Relaxed structures: PtNi3GeSi3

The amount of Pd in PtNi3GeSi3 was varied, by putting it in place of one Ni atom (next to 2 Ge, 4 Ni and 4 Si) in cells of 32 and 16 atoms. In each cell the atoms and the lattice relaxed.

Pd substituting for Ni (next to 2 Ge, 4 Ni and 4 Si) in PtNi3GeSi3 (Pm), 8.33% Pd, relaxed in PBEsol:
32
Lattice="-5.2694 0 5.7477 5.2822 0 5.7596 -5.2758 6.9172 -0.0059" pbc="T T T"
Ni -2.677 5.175 1.745
Ni -2.68 1.741 1.77
Si 0.943 0 2.382
Si -4.244 3.465 2.449
Ge -1.01 1.728 3.45
Ge -0.947 5.136 3.423
Ge -6.286 5.189 3.444
Ni -2.638 0 3.997
Pd 2.642 0 3.973
Ni -2.623 3.455 3.991
Ni 0.036 0 4.665
Ni 0.078 3.439 4.665
Ni -5.198 3.478 4.659
Si -3.552 1.729 5.195
Si -3.557 5.125 5.247
Si 1.719 1.792 5.253
Si -1.748 0 6.186
Si -7.02 3.466 6.171
Si -1.744 3.451 6.177
Si 3.574 0 6.27
Pt -0.015 1.727 6.816
Pt -5.285 1.762 6.796
Pt -5.291 5.19 6.81
Pt -0.01 5.155 6.802
Ni -2.67 1.742 7.499
Ni -2.674 5.176 7.524
Si 1.03 0 8.2
Si -4.238 3.452 8.202
Ge -0.94 1.781 9.177
Ni -2.616 3.462 9.744
Ni 0.084 0 10.414
Si -3.545 5.188 10.948

Pd substituting for Ni (next to 2 Ge, 4 Ni and 4 Si) in PtNi3GeSi3 (Pm), 16.7% Pd, relaxed in PBEsol:
16
Lattice="-5.3228 -3.4545 -0.0026 5.3228 -3.4545 0.0026 0.0028 3.4545 5.7928" pbc="T T T"
Si -1.769 -3.455 0.419
Si 3.597 -3.455 0.507
Pt -0.023 -5.146 1.063
Pt -0.023 -1.763 1.063
Ni -2.701 -1.723 1.764
Ni 2.621 -1.732 1.767
Si 0.971 0 2.395
Si 1.044 -3.455 2.479
Ge 4.357 -1.771 3.445
Ge -0.966 -1.684 3.442
Ni -2.659 0 4.02
Pd 2.661 0 4.002
Ni 0.06 -3.455 4.697
Ni 0.057 0 4.705
Si 1.72 -1.792 5.29
Si 1.72 1.792 5.29
